Relaxed structures: InNbS2Se2

A uniaxial stress strained InNbS2Se2 along [001]. Positive strain is tensile. Indices refer to the conventional cell of the ordered crystal (Pm). The atoms and the rest of the lattice relaxed, so that the only stress is the imposed one.

InNbS2Se2 (Pm), -0.75% uniaxial strain along [001], relaxed in PBE+D3(BJ):
{"group": "Pm", "cell": {"a": 5.804, "b": 3.573, "c": 6.603, "beta": 91.63}, "sites": [["In", "1b", 0.9742, 0.5, 0.5174], ["Nb", "1a", 0.0432, 0, 0.9858], ["S", "1a", 0.2549, 0, 0.6817], ["S", "1b", 0.2531, 0.5, 0.1561], ["Se", "1a", 0.7425, 0, 0.2976], ["Se", "1b", 0.732, 0.5, 0.8613]]}

InNbS2Se2 (Pm), +0.75% uniaxial strain along [001], relaxed in PBE+D3(BJ):
{"group": "Pm", "cell": {"a": 5.789, "b": 3.571, "c": 6.703, "beta": 91.89}, "sites": [["In", "1b", 0.9679, 0.5, 0.5219], ["Nb", "1a", 0.046, 0, 0.9863], ["S", "1a", 0.2514, 0, 0.6828], ["S", "1b", 0.2556, 0.5, 0.1523], ["Se", "1a", 0.7474, 0, 0.2951], ["Se", "1b", 0.7318, 0.5, 0.8615]]}

InNbS2Se2 (Pm), +1.5% uniaxial strain along [001], relaxed in PBE+D3(BJ):
{"group": "Pm", "cell": {"a": 5.78, "b": 3.579, "c": 6.753, "beta": 92.29}, "sites": [["In", "1b", 0.9638, 0.5, 0.5253], ["Nb", "1a", 0.0469, 0, 0.9869], ["S", "1a", 0.2489, 0, 0.6841], ["S", "1b", 0.2581, 0.5, 0.1482], ["Se", "1a", 0.7516, 0, 0.2942], ["Se", "1b", 0.7308, 0.5, 0.8614]]}

InNbS2Se2 (Pm), +1.5% uniaxial strain along [001], other dimensions held, relaxed in PBE+D3(BJ):
{"group": "Pm", "cell": {"a": 5.797, "b": 3.569, "c": 6.753, "beta": 91.69}, "sites": [["In", "1b", 0.965, 0.5, 0.5244], ["Nb", "1a", 0.047, 0, 0.9864], ["S", "1a", 0.2491, 0, 0.6824], ["S", "1b", 0.2565, 0.5, 0.1487], ["Se", "1a", 0.7504, 0, 0.2953], ["Se", "1b", 0.7321, 0.5, 0.8628]]}
